Relaxed structures: LuCuIn

Films of LuCuIn with (10-10) faces were cut to different thicknesses. Each has the bulk's composition, and bare surfaces. The in-plane lattice was held at the bulk's, and all atoms relaxed.

LuCuIn (P-62m), relaxed in PBEsol:
{"group": "P-62m", "cell": {"a": 7.259, "c": 3.821}, "sites": [["Cu", "1a", 0, 0, 0], ["Cu", "2d", "1/3", "2/3", 0.5], ["In", "3g", 0, 0.7429, 0.5], ["Lu", "3f", 0, 0.4093, 0]]}

LuCuIn (P-62m), relaxed in r2SCAN+D3(BJ)-ATM:
{"group": "P-62m", "cell": {"a": 7.276, "c": 3.849}, "sites": [["Cu", "1a", 0, 0, 0], ["Cu", "2d", "1/3", "2/3", 0.5], ["In", "3g", 0, 0.7437, 0.5], ["Lu", "3f", 0, 0.4097, 0]]}

The (10-10) surface of LuCuIn (P-62m), 6.3 Å film, relaxed in r2SCAN:
9
Lattice="7.3034 0 0 0 3.8676 0 0 0 18.1454" pbc="T T F"
Lu 5.214 0 6.663
Cu 0.007 1.934 7.123
In 2.673 1.934 7.289
Lu 0.709 0 9.073
Cu 3.608 0 9.073
In 5.457 1.934 9.073
In 2.673 1.934 10.857
Cu 0.007 1.934 11.022
Lu 5.214 0 11.483

The (10-10) surface of LuCuIn (P-62m), 6.3 Å film, relaxed in PBEsol:
9
Lattice="7.2585 0 0 0 3.8214 0 0 0 18.1454" pbc="T T F"
Lu 5.191 0 6.668
Cu 0.007 1.911 7.128
In 2.655 1.911 7.297
Lu 0.696 0 9.073
Cu 3.58 0 9.073
In 5.422 1.911 9.073
In 2.655 1.911 10.849
Cu 0.007 1.911 11.018
Lu 5.191 0 11.477

The (10-10) surface of LuCuIn (P-62m), 12.6 Å film, relaxed in r2SCAN:
18
Lattice="7.3034 0 0 0 3.8676 0 0 0 24.4315" pbc="T T F"
Lu 5.21 0 6.616
Cu 7.301 1.934 7.098
In 2.698 1.934 7.244
Lu 0.692 0 9.032
Cu 3.639 0 9.037
In 5.491 1.934 9.128
In 2.708 1.934 10.661
Cu 7.3 1.934 11.159
Lu 5.13 0 11.659
Lu 1.479 0 12.772
Cu 3.648 1.934 13.273
In 6.36 1.934 13.77
In 1.839 1.934 15.304
Lu 4.343 0 15.399
Cu 7.29 0 15.394
In 6.35 1.934 17.187
Cu 3.65 1.934 17.334
Lu 1.558 0 17.816

The (10-10) surface of LuCuIn (P-62m), 12.6 Å film, relaxed in PBEsol:
18
Lattice="7.2585 0 0 0 3.8214 0 0 0 24.4315" pbc="T T F"
Lu 5.197 0 6.643
Cu 0.003 1.911 7.123
In 2.681 1.911 7.27
Lu 0.684 0 9.054
Cu 3.612 0 9.055
In 5.461 1.911 9.146
In 2.683 1.911 10.675
Cu 7.25 1.911 11.169
Lu 5.092 0 11.66
Lu 1.463 0 12.771
Cu 3.621 1.911 13.263
In 6.312 1.911 13.756
In 1.832 1.911 15.285
Lu 4.314 0 15.377
Cu 7.242 0 15.376
In 6.31 1.911 17.161
Cu 3.632 1.911 17.308
Lu 1.568 0 17.788

The (10-10) surface of LuCuIn (P-62m), 18.9 Å film, relaxed in r2SCAN:
27
Lattice="7.3034 0 0 0 3.8676 0 0 0 30.7175" pbc="T T F"
Lu 5.21 0 6.587
Cu 7.3 1.934 7.067
In 2.697 1.934 7.213
Lu 0.686 0 8.998
Cu 3.636 0 9.011
In 5.494 1.934 9.108
In 2.706 1.934 10.642
Cu 0.004 1.934 11.139
Lu 5.133 0 11.634
Lu 1.496 0 12.764
Cu 3.646 1.934 13.255
In 6.372 1.934 13.741
Cu 0.004 0 15.359
Lu 4.315 0 15.359
In 1.867 1.934 15.359
In 6.372 1.934 16.977
Cu 3.646 1.934 17.463
Lu 1.496 0 17.954
Lu 5.133 0 19.083
Cu 0.004 1.934 19.579
In 2.706 1.934 20.076
In 5.494 1.934 21.61
Lu 0.686 0 21.719
Cu 3.636 0 21.707
In 2.697 1.934 23.505
Cu 7.3 1.934 23.65
Lu 5.21 0 24.13

The (10-10) surface of LuCuIn (P-62m), 18.9 Å film, relaxed in PBEsol:
27
Lattice="7.2585 0 0 0 3.8214 0 0 0 30.7175" pbc="T T F"
Lu 5.198 0 6.632
Cu 0.002 1.911 7.111
In 2.682 1.911 7.256
Lu 0.681 0 9.038
Cu 3.612 0 9.046
In 5.465 1.911 9.145
In 2.684 1.911 10.675
Cu 0 1.911 11.167
Lu 5.096 0 11.656
Lu 1.482 0 12.784
Cu 3.62 1.911 13.268
In 6.325 1.911 13.746
Cu 0 0 15.359
Lu 4.289 0 15.359
In 1.858 1.911 15.359
In 6.325 1.911 16.972
Cu 3.62 1.911 17.45
Lu 1.482 0 17.934
Lu 5.096 0 19.061
Cu 0 1.911 19.55
In 2.684 1.911 20.042
In 5.465 1.911 21.573
Lu 0.681 0 21.679
Cu 3.612 0 21.671
In 2.682 1.911 23.462
Cu 0.002 1.911 23.606
Lu 5.198 0 24.086

The (10-10) surface of LuCuIn (P-62m), 18.9 Å film, relaxed in r2SCAN+D3(BJ)-ATM:
27
Lattice="7.2766 0 0 0 3.8485 0 0 0 30.7175" pbc="T T F"
Lu 5.192 0 6.601
Cu 7.275 1.924 7.087
In 2.686 1.924 7.231
Lu 0.683 0 9.019
Cu 3.621 0 9.031
In 5.474 1.924 9.126
In 2.696 1.924 10.66
Cu 0.004 1.924 11.153
Lu 5.114 0 11.648
Lu 1.49 0 12.773
Cu 3.632 1.924 13.262
In 6.348 1.924 13.745
Cu 0.004 0 15.359
Lu 4.299 0 15.359
In 1.861 1.924 15.359
In 6.348 1.924 16.972
Cu 3.632 1.924 17.455
Lu 1.49 0 17.945
Lu 5.114 0 19.07
Cu 0.004 1.924 19.565
In 2.696 1.924 20.058
In 5.474 1.924 21.592
Lu 0.683 0 21.699
Cu 3.621 0 21.686
In 2.686 1.924 23.486
Cu 7.275 1.924 23.631
Lu 5.192 0 24.116
